Relaxed structures: Nb2SC

In Nb2SC, every C atom was replaced by B, N or Si. Each began in the structure of Nb2SC, and the atoms and the lattice relaxed within its symmetry.

Nb2SC (P63/mmc), relaxed in MS2 (GPAW):
{"group": "P6_3/mmc", "cell": {"a": 3.301, "c": 11.552}, "sites": [["C", "2a", 0, 0, 0], ["Nb", "4f", "1/3", "2/3", 0.0946], ["S", "2d", "1/3", "2/3", 0.75]]}

Nb2SB (P63/mmc), relaxed in PBEsol (VASP):
{"group": "P6_3/mmc", "cell": {"a": 3.329, "c": 11.487}, "sites": [["B", "2a", 0, 0, 0], ["Nb", "4f", "1/3", "2/3", 0.1019], ["S", "2d", "1/3", "2/3", 0.75]]}

Nb2SSi (P63/mmc), unstable to distortion according to a learned potential, relaxed in MS2 (GPAW):
{"group": "P6_3/mmc", "cell": {"a": 3.3, "c": 13.642}, "sites": [["Nb", "4f", "1/3", "2/3", 0.1301], ["S", "2d", "1/3", "2/3", 0.75], ["Si", "2a", 0, 0, 0]]}

Nb2SB (P63/mmc), held on the lattice of Nb2SC, relaxed in PBEsol (VASP):
{"group": "P6_3/mmc", "cell": {"a": 3.268, "c": 11.554}, "sites": [["B", "2a", 0, 0, 0], ["Nb", "4f", "1/3", "2/3", 0.1028], ["S", "2d", "1/3", "2/3", 0.75]]}
